Computed properties of Ni4ZnO8 (R-3m)

The starting structure is a calculated one from the Alexandria database (agm003274959).

VASP relaxed the cell in r2SCAN, with PBE PAW potentials (O, Ni, Zn), a 520 eV cutoff, Gaussian smearing of 0.1 eV. A copy was also relaxed with PBEsol (VASP) and the machine-learned potential CHGNet 0.3.0.

Computing times, on virtual CPUs of a shared Intel Xeon server
Method | k-points | One run
r2SCAN (VASP) | 7×7×7 | not given
PBEsol (VASP) | 7×7×7 | not given
r2SCAN-L (VASP) | 7×7×7 | not given
HSE06 (VASP) | 6×6×6 | not given
CHGNet 0.3.0 | n/a | under 1 s on 1 CPU
PBEsol+DMFT (w2dynamics) | 8×8×8 | 19 min on 8 CPUs
One run is the wall time to compute the 13-atom cell from scratch, at fixed geometry with those k-points, plus any analysis of its bands, orbitals and charges, which differs between methods. HSE06 (VASP) takes its exact exchange from every second k-point along each axis. DMFT's k-points and times are for primitive cells, which can have fewer atoms, and one run covers its bands and all the iterations of its loop.

r2SCAN tends to overstate a metal's moments. r2SCAN often misses the gap of magnetic compounds like this one. The density of states is a broadened average over interpolated bands, and can be 20% or more from the value at the Fermi level itself. The spins were started parallel, and another order may lie lower.

The crystal is trigonal (R-3m). Its primitive cell in POSCAR format:
Ni4ZnO8
1.0
2.8272 1.6323 4.9261
-2.8272 1.6323 4.9261
0 -3.2646 4.9261
O Ni Zn
8 4 1
Direct
0.2309 0.2309 0.2309
0.7691 0.7691 0.7691
0.2542 0.7887 0.2542
0.7458 0.2113 0.7458
0.2542 0.2542 0.7887
0.7458 0.7458 0.2113
0.7887 0.2542 0.2542
0.2113 0.7458 0.7458
0.5 0.5 0.5
0 0 0.5
0.5 0 0
0 0.5 0
0 0 0

Property | r2SCAN | PBEsol | CHGNet 0.3.0
Formation energy (eV/atom) | −1.082 | −0.900 | n/a
Spin moment per atom (μB) | 0.15 | 0.13 | n/a
Volume per atom (Å³) | 10.49 | 10.37 | 10.74
Bulk modulus (GPa) | n/a | n/a | 71
Density of states within 0.4 eV of E_F (states/eV per atom) | 0.29 | 0.54 | n/a

It has no band gap in r2SCAN, and the states at the Fermi level are mainly Ni d and O p. Dynamical mean-field theory (PBEsol+DMFT in w2dynamics; U = 8.9 eV and J = 0.93 eV on Ni d; a static U of 8 eV on O p) describes the paramagnet at 600 K. Such results depend on U and J, and a gap is typically 0.6 eV off. The paramagnet is an insulator, whose states are 40% Ni d just below the gap and 52% just above. It has a gap of about 0.4 eV and unscreened d moments of up to 1.8 μB.

At 0 K, CHGNet 0.3.0 finds no imaginary vibration at the zone centre.